Relaxed structures: Mn6FeNi

In Mn6FeNi, every Ni atom was replaced by Cu or Pd. Each began in the structure of Mn6FeNi, and the atoms and the lattice relaxed within its symmetry.

Mn6FeNi (Pm-3), relaxed in r2SCAN (doubtful):
{"group": "Pm-3", "cell": {"a": 4.363}, "sites": [["Fe", "1b", 0.5, 0.5, 0.5], ["Mn", "6f", 0, 0.5, 0.2515], ["Ni", "1a", 0, 0, 0]]}

Mn6FeCu (Pm-3), relaxed in r2SCAN (doubtful):
{"group": "Pm-3", "cell": {"a": 4.379}, "sites": [["Cu", "1a", 0, 0, 0], ["Fe", "1b", 0.5, 0.5, 0.5], ["Mn", "6f", 0, 0.5, 0.251]]}

Mn6FePd (Pm-3), spin-polarized, not the ground state, relaxed in r2SCAN (doubtful):
{"group": "Pm-3", "cell": {"a": 4.955}, "sites": [["Fe", "1b", 0.5, 0.5, 0.5], ["Mn", "6f", 0, 0.5, 0.2533], ["Pd", "1a", 0, 0, 0]]}
